Relaxed structures: TiSiC2

Hydrostatic pressure was applied to TiSiC2. The atoms and the lattice relaxed at each pressure.

TiSiC2 (Cm), relaxed in r2SCAN:
{"group": "Cm", "cell": {"a": 36.707, "b": 3.198, "c": 5.586, "beta": 92.65}, "sites": [["C", "2a", 0.0142, 0, 0.3337], ["C", "2a", 0.0149, 0.5, 0.8348], ["C", "2a", 0.0844, 0, 0.7066], ["C", "2a", 0.0861, 0.5, 0.1683], ["C", "2a", 0.1581, 0, 0.3897], ["C", "2a", 0.164, 0.5, 0.8854], ["C", "2a", 0.2318, 0, 0.0715], ["C", "2a", 0.2337, 0.5, 0.5966], ["C", "2a", 0.3086, 0, 0.7781], ["C", "2a", 0.3087, 0.5, 0.2692], ["C", "2a", 0.3731, 0.5, 0.6243], ["C", "2a", 0.3769, 0, 0.1259], ["C", "2a", 0.4466, 0.5, 0.995], ["C", "2a", 0.4471, 0, 0.4653], ["Si", "2a", 0.0674, 0.5, 0.8486], ["Si", "2a", 0.2157, 0.5, 0.9114], ["Si", "2a", 0.359, 0, 0.7901], ["Si", "2a", 0.3594, 0.5, 0.2851], ["Si", "2a", 0.4294, 0, 0.1422], ["Si", "2a", 0.4984, 0.5, 0.9985], ["Si", "2a", 0.4988, 0, 0.4944], ["Ti", "2a", 0.0702, 0, 0.3511], ["Ti", "2a", 0.1408, 0, 0.7217], ["Ti", "2a", 0.1413, 0.5, 0.2073], ["Ti", "2a", 0.2141, 0, 0.4123], ["Ti", "2a", 0.2884, 0, 0.0994], ["Ti", "2a", 0.2899, 0.5, 0.6009], ["Ti", "2a", 0.4289, 0.5, 0.6425]]}

TiSiC2 (Cm), at 1.5 GPa, relaxed in PBE:
{"group": "Cm", "cell": {"a": 36.756, "b": 3.2, "c": 5.592, "beta": 92.59}, "sites": [["C", "2a", 0.0144, 0, 0.3327], ["C", "2a", 0.0149, 0.5, 0.8339], ["C", "2a", 0.0843, 0, 0.7047], ["C", "2a", 0.0863, 0.5, 0.1664], ["C", "2a", 0.1581, 0, 0.3913], ["C", "2a", 0.164, 0.5, 0.8856], ["C", "2a", 0.2317, 0, 0.0734], ["C", "2a", 0.2337, 0.5, 0.5983], ["C", "2a", 0.3085, 0, 0.7789], ["C", "2a", 0.3087, 0.5, 0.2694], ["C", "2a", 0.373, 0.5, 0.6241], ["C", "2a", 0.377, 0, 0.1257], ["C", "2a", 0.4466, 0.5, 0.9941], ["C", "2a", 0.4471, 0, 0.4651], ["Si", "2a", 0.0673, 0.5, 0.8466], ["Si", "2a", 0.2157, 0.5, 0.9134], ["Si", "2a", 0.3591, 0, 0.7903], ["Si", "2a", 0.3595, 0.5, 0.2849], ["Si", "2a", 0.4294, 0, 0.1415], ["Si", "2a", 0.4985, 0.5, 0.9977], ["Si", "2a", 0.499, 0, 0.4937], ["Ti", "2a", 0.0705, 0, 0.3496], ["Ti", "2a", 0.1406, 0, 0.7229], ["Ti", "2a", 0.1415, 0.5, 0.208], ["Ti", "2a", 0.2141, 0, 0.4141], ["Ti", "2a", 0.2882, 0, 0.1004], ["Ti", "2a", 0.2898, 0.5, 0.6012], ["Ti", "2a", 0.4289, 0.5, 0.6422]]}

TiSiC2 (Cm), at 1.5 GPa, relaxed in r2SCAN:
{"group": "Cm", "cell": {"a": 36.612, "b": 3.19, "c": 5.571, "beta": 92.63}, "sites": [["C", "2a", 0.0529, 0.5, 0.5349], ["C", "2a", 0.0534, 0, 0.0051], ["C", "2a", 0.1231, 0.5, 0.8741], ["C", "2a", 0.127, 0, 0.3757], ["C", "2a", 0.1913, 0, 0.7307], ["C", "2a", 0.1914, 0.5, 0.2216], ["C", "2a", 0.2662, 0, 0.403], ["C", "2a", 0.2682, 0.5, 0.9281], ["C", "2a", 0.336, 0, 0.1145], ["C", "2a", 0.3419, 0.5, 0.6099], ["C", "2a", 0.4138, 0, 0.8323], ["C", "2a", 0.4157, 0.5, 0.2938], ["C", "2a", 0.4851, 0, 0.1654], ["C", "2a", 0.4858, 0.5, 0.6666], ["Si", "2a", 0.0012, 0.5, 0.5058], ["Si", "2a", 0.0016, 0, 0.0017], ["Si", "2a", 0.0706, 0.5, 0.858], ["Si", "2a", 0.1405, 0, 0.715], ["Si", "2a", 0.1409, 0.5, 0.2098], ["Si", "2a", 0.2843, 0, 0.0882], ["Si", "2a", 0.4327, 0, 0.1519], ["Ti", "2a", 0.0711, 0, 0.3576], ["Ti", "2a", 0.2101, 0, 0.399], ["Ti", "2a", 0.2117, 0.5, 0.9003], ["Ti", "2a", 0.2859, 0.5, 0.5872], ["Ti", "2a", 0.3587, 0, 0.7926], ["Ti", "2a", 0.3592, 0.5, 0.278], ["Ti", "2a", 0.4298, 0.5, 0.6493]]}

TiSiC2 (Cm), at 3 GPa, relaxed in PBE:
{"group": "Cm", "cell": {"a": 36.656, "b": 3.192, "c": 5.577, "beta": 92.57}, "sites": [["C", "2a", 0.0144, 0, 0.3323], ["C", "2a", 0.0148, 0.5, 0.8336], ["C", "2a", 0.0842, 0, 0.7042], ["C", "2a", 0.0864, 0.5, 0.1657], ["C", "2a", 0.1581, 0, 0.3917], ["C", "2a", 0.164, 0.5, 0.8856], ["C", "2a", 0.2316, 0, 0.074], ["C", "2a", 0.2338, 0.5, 0.5989], ["C", "2a", 0.3085, 0, 0.7792], ["C", "2a", 0.3087, 0.5, 0.2695], ["C", "2a", 0.373, 0.5, 0.624], ["C", "2a", 0.377, 0, 0.1257], ["C", "2a", 0.4466, 0.5, 0.994], ["C", "2a", 0.4471, 0, 0.4648], ["Si", "2a", 0.0672, 0.5, 0.8461], ["Si", "2a", 0.2157, 0.5, 0.9139], ["Si", "2a", 0.3591, 0, 0.7904], ["Si", "2a", 0.3595, 0.5, 0.2848], ["Si", "2a", 0.4294, 0, 0.1413], ["Si", "2a", 0.4985, 0.5, 0.9974], ["Si", "2a", 0.499, 0, 0.4935], ["Ti", "2a", 0.0705, 0, 0.3491], ["Ti", "2a", 0.1406, 0, 0.7232], ["Ti", "2a", 0.1415, 0.5, 0.2081], ["Ti", "2a", 0.214, 0, 0.4148], ["Ti", "2a", 0.2881, 0, 0.1007], ["Ti", "2a", 0.2898, 0.5, 0.6014], ["Ti", "2a", 0.4289, 0.5, 0.6421]]}

TiSiC2 (Cm), at 3 GPa, relaxed in r2SCAN:
{"group": "Cm", "cell": {"a": 36.518, "b": 3.182, "c": 5.558, "beta": 92.61}, "sites": [["C", "2a", 0.0142, 0, 0.3332], ["C", "2a", 0.0148, 0.5, 0.8343], ["C", "2a", 0.0843, 0, 0.7059], ["C", "2a", 0.0862, 0.5, 0.1672], ["C", "2a", 0.1581, 0, 0.3903], ["C", "2a", 0.164, 0.5, 0.8854], ["C", "2a", 0.2318, 0, 0.0723], ["C", "2a", 0.2338, 0.5, 0.5975], ["C", "2a", 0.3086, 0, 0.7787], ["C", "2a", 0.3088, 0.5, 0.2694], ["C", "2a", 0.373, 0.5, 0.6242], ["C", "2a", 0.377, 0, 0.1259], ["C", "2a", 0.4466, 0.5, 0.9949], ["C", "2a", 0.4471, 0, 0.465], ["Si", "2a", 0.0673, 0.5, 0.8477], ["Si", "2a", 0.2158, 0.5, 0.9122], ["Si", "2a", 0.3591, 0, 0.7904], ["Si", "2a", 0.3595, 0.5, 0.285], ["Si", "2a", 0.4294, 0, 0.1419], ["Si", "2a", 0.4985, 0.5, 0.998], ["Si", "2a", 0.4989, 0, 0.4941], ["Ti", "2a", 0.0702, 0, 0.3504], ["Ti", "2a", 0.1407, 0, 0.7222], ["Ti", "2a", 0.1414, 0.5, 0.2074], ["Ti", "2a", 0.2141, 0, 0.4133], ["Ti", "2a", 0.2883, 0, 0.1], ["Ti", "2a", 0.29, 0.5, 0.6012], ["Ti", "2a", 0.4289, 0.5, 0.6424]]}

TiSiC2 (Cm), at 6 GPa, relaxed in r2SCAN:
{"group": "Cm", "cell": {"a": 36.341, "b": 3.167, "c": 5.531, "beta": 92.55}, "sites": [["C", "2a", 0.0529, 0.5, 0.5354], ["C", "2a", 0.0534, 0, 0.0053], ["C", "2a", 0.123, 0.5, 0.8739], ["C", "2a", 0.127, 0, 0.3756], ["C", "2a", 0.1912, 0, 0.7301], ["C", "2a", 0.1914, 0.5, 0.2205], ["C", "2a", 0.2661, 0, 0.4018], ["C", "2a", 0.2683, 0.5, 0.9268], ["C", "2a", 0.3359, 0, 0.1147], ["C", "2a", 0.342, 0.5, 0.609], ["C", "2a", 0.4137, 0, 0.8345], ["C", "2a", 0.4158, 0.5, 0.2954], ["C", "2a", 0.4852, 0, 0.1664], ["C", "2a", 0.4858, 0.5, 0.6676], ["Si", "2a", 0.0011, 0.5, 0.5064], ["Si", "2a", 0.0015, 0, 0.0026], ["Si", "2a", 0.0706, 0.5, 0.8584], ["Si", "2a", 0.1405, 0, 0.7148], ["Si", "2a", 0.1409, 0.5, 0.2092], ["Si", "2a", 0.2842, 0, 0.0869], ["Si", "2a", 0.4328, 0, 0.1536], ["Ti", "2a", 0.0711, 0, 0.3576], ["Ti", "2a", 0.21, 0, 0.3981], ["Ti", "2a", 0.2118, 0.5, 0.8992], ["Ti", "2a", 0.2859, 0.5, 0.5856], ["Ti", "2a", 0.3586, 0, 0.7925], ["Ti", "2a", 0.3594, 0.5, 0.2772], ["Ti", "2a", 0.4297, 0.5, 0.6508]]}
